Relaxed structures: In

Films of In with (001) faces were cut to different thicknesses. Each has the bulk's composition, and bare surfaces. The in-plane lattice was held at the bulk's, and all atoms relaxed.

In (Im-3m), relaxed in r2SCAN+D4 (VASP):
{"group": "Im-3m", "cell": {"a": 3.743}, "sites": [["In", "2a", 0, 0, 0]]}

The (001) surface of In (Im-3m), 5.6 Å film, relaxed in PBEsol (ABINIT):
3
Lattice="3.7233 0 0 0 3.7233 0 0 0 16.7216" pbc="T T F"
In 1.862 1.862 6.543
In 0 0 8.361
In 1.862 1.862 10.179

The (001) surface of In (Im-3m), 5.6 Å film, relaxed in r2SCAN+D4 (VASP):
3
Lattice="3.7433 0 0 0 3.7433 0 0 0 16.7216" pbc="T T F"
In 1.872 1.872 6.515
In 0 0 8.361
In 1.872 1.872 10.207

The (001) surface of In (Im-3m), 7.4 Å film, relaxed in PBEsol (ABINIT):
4
Lattice="3.7233 0 0 0 3.7233 0 0 0 18.5824" pbc="T T F"
In 1.862 1.862 6.587
In 0 0 8.393
In 1.862 1.862 10.189
In 0 0 11.996

The (001) surface of In (Im-3m), 7.4 Å film, relaxed in r2SCAN+D4 (VASP):
4
Lattice="3.7433 0 0 0 3.7433 0 0 0 18.5824" pbc="T T F"
In 1.872 1.872 6.57
In 0 0 8.389
In 1.872 1.872 10.193
In 0 0 12.013

The (001) surface of In (Im-3m), 9.3 Å film, relaxed in PBEsol (ABINIT):
5
Lattice="3.7233 0 0 0 3.7233 0 0 0 20.4432" pbc="T T F"
In 1.862 1.862 6.684
In 0 0 8.473
In 1.862 1.862 10.222
In 0 0 11.97
In 1.862 1.862 13.759

The (001) surface of In (Im-3m), 9.3 Å film, relaxed in r2SCAN+D4 (VASP):
5
Lattice="3.7433 0 0 0 3.7433 0 0 0 20.4432" pbc="T T F"
In 1.872 1.872 6.639
In 0 0 8.497
In 1.872 1.872 10.222
In 0 0 11.946
In 1.872 1.872 13.804

The (001) surface of In (Im-3m), 11.2 Å film, relaxed in PBEsol (ABINIT):
6
Lattice="3.7233 0 0 0 3.7233 0 0 0 22.304" pbc="T T F"
In 1.862 1.862 6.652
In 0 0 8.419
In 1.862 1.862 10.255
In 0 0 12.049
In 1.862 1.862 13.885
In 0 0 15.652

The (001) surface of In (Im-3m), 11.2 Å film, relaxed in r2SCAN+D4 (VASP):
6
Lattice="3.7433 0 0 0 3.7433 0 0 0 22.304" pbc="T T F"
In 1.872 1.872 6.63
In 0 0 8.414
In 1.872 1.872 10.259
In 0 0 12.045
In 1.872 1.872 13.89
In 0 0 15.674
